Relaxed structures: SbVSe4

In SbVSe4, the spins of the V atoms were started parallel, alternating in sign from one plane of V to the next, or absent. Indices refer to the conventional cell of the ordered crystal (P-6m2). The atoms, the lattice and the sizes of the moments relaxed in each state.

SbVSe4 (P-6m2), spins ferromagnetic, relaxed in PBE+D3(BJ) (GPAW):
{"group": "P-6m2", "cell": {"a": 3.468, "c": 12.823}, "sites": [["Sb", "1e", "2/3", "1/3", 0], ["Se", "2g", 0, 0, 0.1493], ["Se", "2i", "2/3", "1/3", 0.379], ["V", "1b", 0, 0, 0.5]]}

SbVSe4 (P-6m2), spins alternating (0001) planes, relaxed in PBE+D3(BJ) (GPAW):
{"group": "P-6m2", "cell": {"a": 3.462, "c": 12.864}, "sites": [["Sb", "1e", "2/3", "1/3", 0], ["Se", "2g", 0, 0, 0.1499], ["Se", "2i", "2/3", "1/3", 0.3792], ["V", "1b", 0, 0, 0.5]]}

SbVSe4 (started in P-6m2), spins alternating (10-10) planes, relaxed in PBE+D3(BJ) (GPAW):
{"group": "Amm2", "cell": {"a": 12.718, "b": 3.462, "c": 6.006}, "sites": [["Sb", "2a", 0, 0, 0.0001], ["Se", "4c", 0.1512, 0, 0.3333], ["Se", "4c", 0.3791, 0, 0.9994], ["V", "2b", 0.5, 0, 0.3344]]}

SbVSe4 (P-6m2), no spin, relaxed in PBE+D3(BJ) (GPAW):
{"group": "P-6m2", "cell": {"a": 3.465, "c": 12.641}, "sites": [["Sb", "1e", "2/3", "1/3", 0], ["Se", "2g", 0, 0, 0.1518], ["Se", "2i", "2/3", "1/3", 0.3789], ["V", "1b", 0, 0, 0.5]]}
